Relaxed structures: W4S7Te

In W4S7Te, one S atom in 28 (site 6 of 7) was replaced by Br or I. All runs used one cell of 48 atoms, in which the atoms and the lattice relaxed.

W4S7Te (Pm), relaxed in r2SCAN+rVV10:
{"group": "Pm", "cell": {"a": 5.545, "b": 3.213, "c": 12.876, "beta": 90.13}, "sites": [["S", "1a", 0.168, 0, 0.8578], ["S", "1a", 0.1687, 0, 0.616], ["S", "1a", 0.8325, 0, 0.3772], ["S", "1a", 0.8326, 0, 0.1366], ["S", "1b", 0.3306, 0.5, 0.1362], ["S", "1b", 0.3332, 0.5, 0.3773], ["S", "1b", 0.6662, 0.5, 0.6204], ["Te", "1b", 0.668, 0.5, 0.8895], ["W", "1a", 0.166, 0, 0.257], ["W", "1a", 0.8394, 0, 0.7375], ["W", "1b", 0.3294, 0.5, 0.7379], ["W", "1b", 0.6655, 0.5, 0.2566]]}

W4S7Te (Pm), relaxed in HSE06+D3(BJ):
{"group": "Pm", "cell": {"a": 5.452, "b": 3.159, "c": 12.243, "beta": 90.1}, "sites": [["S", "1a", 0.1677, 0, 0.8654], ["S", "1a", 0.1688, 0, 0.611], ["S", "1a", 0.8323, 0, 0.3824], ["S", "1a", 0.8336, 0, 0.1297], ["S", "1b", 0.33, 0.5, 0.129], ["S", "1b", 0.3334, 0.5, 0.3826], ["S", "1b", 0.6661, 0.5, 0.6147], ["Te", "1b", 0.668, 0.5, 0.897], ["W", "1a", 0.1663, 0, 0.2562], ["W", "1a", 0.8387, 0, 0.738], ["W", "1b", 0.3296, 0.5, 0.7387], ["W", "1b", 0.6655, 0.5, 0.2556]]}

Br substituting for S (site 6 of 7) in W4S7Te (Pm), 1 in 28, relaxed in r2SCAN+D3(BJ):
48
Lattice="-5.5543 6.438 0.0252 -5.5543 -6.438 0.0252 5.4962 0 12.7732" pbc="T T T"
Br -3.776 -4.828 1.502
S -6.556 -3.197 1.801
S -3.765 -1.587 1.769
S -6.508 -0.004 1.791
S -1.001 -0.022 1.776
S -3.747 1.609 1.784
S -6.508 3.223 1.791
S -3.765 4.806 1.769
W -4.7 -3.167 3.327
W -7.468 -1.589 3.34
W -1.914 -1.63 3.315
W 0.854 -0.052 3.302
W -4.67 0.003 3.332
W -7.405 1.609 3.328
W -1.885 1.609 3.319
W -4.67 3.216 3.332
S -3.747 -4.828 4.785
S -0.964 -3.233 4.862
S -3.753 -1.609 4.879
S -6.518 0.014 4.887
S -0.969 -0.02 4.858
S -3.73 1.609 4.873
S -0.969 3.239 4.858
S -3.753 4.828 4.879
S -1.875 -4.828 7.939
S -4.634 -3.219 7.89
S -1.874 -1.613 7.937
S -4.638 0.001 7.893
S 0.92 0 7.865
S -1.872 1.609 7.937
S -4.638 3.218 7.893
S -1.874 4.832 7.937
W -0.909 -3.221 9.438
W 1.813 -1.609 9.428
W -0.905 -0.004 9.432
W 1.812 1.609 9.43
W -0.905 3.223 9.432
W -3.742 -1.61 9.453
W -6.463 0.002 9.463
W -3.741 1.609 9.453
S 0.922 -3.219 10.973
S -4.633 0 10.998
S 0.921 -0.002 10.973
S 0.921 3.221 10.973
Te -1.859 -4.828 11.398
Te -1.858 -1.609 11.395
Te -1.843 1.609 11.38
Te -1.858 4.828 11.395

Br substituting for S (site 6 of 7) in W4S7Te (Pm), 1 in 28, relaxed in rVV10:
48
Lattice="-5.6338 6.5338 0.0299 -5.6338 -6.5338 0.0299 5.5645 0 12.8637" pbc="T T T"
Br -3.843 -4.9 1.481
S -6.655 -3.243 1.81
S -3.825 -1.611 1.773
S -6.608 -0.002 1.8
S -1.021 -0.024 1.78
S -3.805 1.633 1.789
S -6.608 3.269 1.8
S -3.825 4.878 1.773
W -1.946 -1.655 3.345
W 0.86 -0.055 3.329
W -1.914 1.633 3.348
W -4.774 -3.212 3.358
W -7.579 -1.611 3.374
W -4.741 0.003 3.363
W -7.514 1.633 3.364
W -4.741 3.264 3.363
S -3.805 -4.9 4.835
S -0.98 -3.281 4.916
S -3.811 -1.633 4.935
S -6.614 0.014 4.946
S -0.988 -0.021 4.912
S -3.787 1.633 4.926
S -0.988 3.288 4.912
S -3.811 4.899 4.935
S -4.707 -3.267 7.936
S -4.711 0.001 7.939
S 0.927 0 7.906
S -4.711 3.266 7.939
S -1.908 -4.9 7.984
S -1.907 -1.637 7.982
S -1.905 1.633 7.981
S -1.907 4.904 7.982
W -0.928 -3.269 9.505
W -3.8 -1.633 9.522
W 1.833 -1.633 9.493
W -6.562 0.002 9.535
W -0.924 -0.004 9.498
W -3.8 1.633 9.523
W 1.833 1.633 9.495
W -0.924 3.271 9.498
S 0.93 -3.267 11.062
S -4.704 0 11.092
S 0.93 -0.002 11.062
S 0.93 3.269 11.062
Te -1.89 -4.9 11.507
Te -1.888 -1.633 11.504
Te -1.871 1.633 11.487
Te -1.888 4.9 11.504

Br substituting for S (site 6 of 7) in W4S7Te (Pm), 1 in 28, relaxed in r2SCAN+rVV10:
48
Lattice="-5.5589 6.4429 0.0269 -5.5589 -6.4429 0.0269 5.4971 0 12.8557" pbc="T T T"
Br -3.779 -4.832 1.523
S -6.561 -3.199 1.821
S -3.768 -1.588 1.79
S -6.514 -0.004 1.812
S -1.002 -0.022 1.794
S -3.75 1.611 1.804
S -6.514 3.226 1.812
S -3.768 4.809 1.79
W -4.704 -3.17 3.348
W -1.915 -1.631 3.337
W 0.855 -0.051 3.321
W -1.886 1.611 3.34
W -7.473 -1.591 3.364
W -4.673 0.003 3.355
W -7.411 1.611 3.351
W -4.673 3.218 3.355
S -3.75 -4.832 4.809
S -0.964 -3.236 4.885
S -3.756 -1.611 4.903
S -6.523 0.014 4.912
S -0.968 -0.02 4.881
S -3.733 1.611 4.897
S -0.968 3.241 4.881
S -3.756 4.832 4.903
S 0.916 0 7.926
S -1.88 -4.832 8.001
S -4.643 -3.222 7.953
S -1.879 -1.614 7.999
S -4.647 0.001 7.956
S -1.878 1.611 7.999
S -4.647 3.221 7.956
S -1.879 4.835 7.999
W -0.913 -3.223 9.502
W -3.749 -1.611 9.518
W 1.81 -1.611 9.491
W -6.472 0.002 9.528
W -0.91 -0.003 9.496
W -3.748 1.611 9.517
W 1.81 1.611 9.493
W -0.91 3.225 9.496
S 0.919 -3.222 11.037
S 0.918 -0.002 11.037
S 0.918 3.223 11.037
S -4.64 0 11.064
Te -1.849 1.611 11.448
Te -1.864 -4.832 11.464
Te -1.863 -1.61 11.461
Te -1.863 4.832 11.461

Br substituting for S (site 6 of 7) in W4S7Te (Pm), 1 in 28, relaxed in HSE06+D3(BJ):
48
Lattice="-5.4494 6.321 0.0281 -5.4494 -6.321 0.0281 5.3834 0 12.261" pbc="T T T"
Br -3.704 -4.741 1.358
S -3.695 -1.564 1.615
S -6.388 -0.004 1.642
S -0.973 -0.021 1.625
S -3.678 1.58 1.63
S -6.388 3.165 1.642
S -3.695 4.724 1.615
S -6.423 -3.139 1.653
W -4.598 -3.122 3.192
W -7.325 -1.562 3.2
W -1.875 -1.598 3.172
W -4.58 0.002 3.19
W 0.851 -0.039 3.163
W -7.285 1.58 3.186
W -1.845 1.58 3.176
W -4.58 3.159 3.19
S -3.673 -4.741 4.684
S -0.948 -3.176 4.724
S -3.68 -1.581 4.747
S -0.948 -0.018 4.723
S -3.658 1.58 4.737
S -0.948 3.179 4.723
S -3.68 4.741 4.747
S -6.397 0.016 4.752
S -4.558 -3.161 7.528
S -4.563 0.001 7.531
S 0.892 0.001 7.5
S -4.563 3.16 7.531
S -1.852 -4.741 7.564
S -1.851 -1.584 7.56
S -1.849 1.58 7.56
S -1.851 4.745 7.56
W -0.906 -3.162 9.071
W -3.679 -1.58 9.089
W 1.771 -1.58 9.061
W -6.356 0.001 9.099
W -0.902 -0.005 9.064
W -3.679 1.58 9.09
W 1.77 1.58 9.064
W -0.902 3.166 9.064
S 0.894 -3.16 10.617
S -4.556 -0.001 10.645
S 0.894 -0.003 10.618
S 0.894 3.163 10.618
Te -1.832 -4.741 11.03
Te -1.832 -1.579 11.026
Te -1.809 1.58 11.007
Te -1.832 4.74 11.026

I substituting for S (site 6 of 7) in W4S7Te (Pm), 1 in 28, relaxed in r2SCAN+D3(BJ):
48
Lattice="-5.5607 6.4464 0.063 -5.5607 -6.4464 0.063 5.4168 0 12.8338" pbc="T T T"
I -3.862 -4.835 1.36
S -3.84 -1.573 1.848
S -1.093 -0.03 1.834
S -3.84 4.797 1.848
S -6.654 -3.193 1.897
S -6.576 -0.011 1.888
S -3.824 1.612 1.865
S -6.576 3.235 1.888
W 0.781 -0.062 3.337
W -4.779 -3.161 3.4
W -7.538 -1.592 3.445
W -1.977 -1.632 3.382
W -4.738 0.004 3.423
W -7.466 1.612 3.419
W -1.951 1.612 3.384
W -4.738 3.219 3.423
S -3.808 -4.835 4.834
S -1.021 -3.238 4.921
S -1.026 -0.017 4.916
S -1.026 3.241 4.916
S -3.809 -1.614 4.956
S -6.582 0.014 4.984
S -3.784 1.612 4.955
S -3.809 4.837 4.956
S 0.889 0.001 7.916
S -1.909 -4.835 8.011
S -4.672 -3.224 7.979
S -1.908 -1.616 8.008
S -4.677 0.002 7.983
S -1.905 1.612 8.01
S -4.677 3.221 7.983
S -1.908 4.839 8.008
W -0.934 -3.225 9.501
W -3.767 -1.613 9.533
W 1.793 -1.611 9.47
W -0.927 -0.007 9.494
W -3.766 1.612 9.537
W 1.791 1.612 9.474
W -0.927 3.23 9.494
W -6.494 0.002 9.564
S 0.91 -3.219 11.017
S 0.911 -0.003 11.02
S 0.911 3.226 11.02
S -4.651 -0.004 11.08
Te -1.841 1.612 11.447
Te -1.873 -4.835 11.47
Te -1.872 -1.611 11.467
Te -1.872 4.834 11.467

I substituting for S (site 6 of 7) in W4S7Te (Pm), 1 in 28, relaxed in rVV10:
48
Lattice="-5.6349 6.5364 0.0737 -5.6349 -6.5364 0.0737 5.4653 0 12.9279" pbc="T T T"
I -3.941 -4.902 1.332
S -1.127 -0.032 1.844
S -6.762 -3.236 1.917
S -3.912 -1.597 1.859
S -6.685 -0.009 1.909
S -3.894 1.634 1.877
S -6.685 3.277 1.909
S -3.912 4.865 1.859
W -4.858 -3.208 3.444
W -2.021 -1.657 3.421
W 0.777 -0.061 3.37
W -1.993 1.634 3.422
W -7.656 -1.612 3.495
W -4.816 0.004 3.466
W -7.585 1.634 3.472
W -4.816 3.264 3.466
S -3.874 -4.902 4.905
S -1.047 -3.283 4.986
S -3.874 -1.637 5.025
S -1.054 -0.018 4.979
S -3.848 1.634 5.022
S -1.054 3.286 4.979
S -3.874 4.905 5.025
S -6.682 0.014 5.059
S -4.744 -3.269 8.031
S -4.749 0.002 8.036
S 0.891 0.001 7.957
S -4.749 3.266 8.036
S -1.944 -4.902 8.059
S -1.943 -1.639 8.055
S -1.94 1.634 8.058
S -1.943 4.908 8.055
W 1.812 -1.633 9.536
W 1.809 1.634 9.54
W -0.955 -3.27 9.573
W -3.823 -1.636 9.61
W -6.59 0.002 9.647
W -0.948 -0.008 9.564
W -3.822 1.634 9.613
W -0.948 3.276 9.564
S 0.918 -3.264 11.107
S 0.919 -0.003 11.112
S 0.919 3.271 11.112
S -4.717 -0.004 11.181
Te -1.902 -4.902 11.587
Te -1.899 -1.633 11.585
Te -1.866 1.634 11.56
Te -1.899 4.901 11.585

I substituting for S (site 6 of 7) in W4S7Te (Pm), 1 in 28, relaxed in r2SCAN+rVV10:
48
Lattice="-5.5646 6.4506 0.0634 -5.5646 -6.4506 0.0634 5.4206 0 12.9158" pbc="T T T"
I -3.862 -4.838 1.375
S -6.656 -3.195 1.916
S -3.839 -1.574 1.869
S -6.578 -0.012 1.908
S -1.092 -0.03 1.853
S -3.824 1.613 1.886
S -6.578 3.237 1.908
S -3.839 4.799 1.869
W -4.779 -3.163 3.421
W -1.976 -1.633 3.404
W 0.785 -0.062 3.358
W -4.738 0.004 3.446
W -7.469 1.613 3.441
W -1.949 1.613 3.406
W -4.738 3.221 3.446
W -7.54 -1.592 3.468
S -3.808 -4.838 4.858
S -1.019 -3.24 4.945
S -1.023 -0.018 4.94
S -1.023 3.243 4.94
S -3.808 -1.616 4.981
S -6.583 0.015 5.009
S -3.783 1.613 4.98
S -3.808 4.841 4.981
S -4.679 -3.226 8.037
S -4.683 0.002 8.042
S 0.886 0.001 7.974
S -4.683 3.223 8.042
S -1.913 -4.838 8.07
S -1.912 -1.617 8.066
S -1.91 1.613 8.068
S -1.912 4.842 8.066
W 1.792 -1.612 9.531
W 1.79 1.613 9.535
W -0.937 -3.227 9.562
W -3.773 -1.613 9.595
W -6.502 0.002 9.626
W -0.931 -0.006 9.555
W -3.772 1.613 9.599
W -0.931 3.232 9.555
S 0.907 -3.222 11.08
S -4.657 -0.003 11.143
S 0.908 -0.003 11.082
S 0.908 3.228 11.082
Te -1.877 -4.838 11.533
Te -1.875 -1.611 11.531
Te -1.847 1.613 11.51
Te -1.875 4.837 11.531

I substituting for S (site 6 of 7) in W4S7Te (Pm), 1 in 28, relaxed in HSE06+D3(BJ):
48
Lattice="-5.4577 6.3304 0.0499 -5.4577 -6.3304 0.0499 5.3408 0 12.3093" pbc="T T T"
I -3.768 -4.748 1.224
S -6.495 -3.137 1.723
S -3.744 -1.554 1.671
S -6.432 -0.01 1.711
S -1.037 -0.028 1.673
S -3.73 1.583 1.687
S -6.432 3.175 1.711
S -3.744 4.719 1.671
W -4.654 -3.114 3.246
W -1.919 -1.601 3.223
W 0.804 -0.051 3.196
W -7.325 1.583 3.249
W -1.893 1.583 3.224
W -7.377 -1.564 3.273
W -4.623 0.002 3.254
W -4.623 3.163 3.254
S -3.716 -4.748 4.717
S -0.983 -3.18 4.768
S -3.717 -1.583 4.802
S -6.441 0.015 4.818
S -0.989 -0.015 4.767
S -3.696 1.583 4.795
S -0.989 3.18 4.767
S -3.717 4.748 4.802
S 0.877 0.001 7.534
S -1.871 -4.748 7.611
S -4.581 -3.166 7.584
S -1.87 -1.589 7.605
S -4.587 0.003 7.589
S -1.866 1.583 7.609
S -4.587 3.162 7.589
S -1.87 4.754 7.605
W -0.921 -3.166 9.114
W -3.693 -1.584 9.139
W 1.765 -1.582 9.089
W -0.913 -0.01 9.103
W -3.692 1.583 9.146
W 1.762 1.583 9.095
W -0.913 3.175 9.103
W -6.379 0.001 9.164
S 0.889 -3.158 10.642
S 0.892 -0.004 10.649
S 0.892 3.169 10.649
S -4.568 -0.007 10.692
Te -1.794 1.583 11.046
Te -1.842 -4.748 11.079
Te -1.841 -1.581 11.077
Te -1.841 4.746 11.077
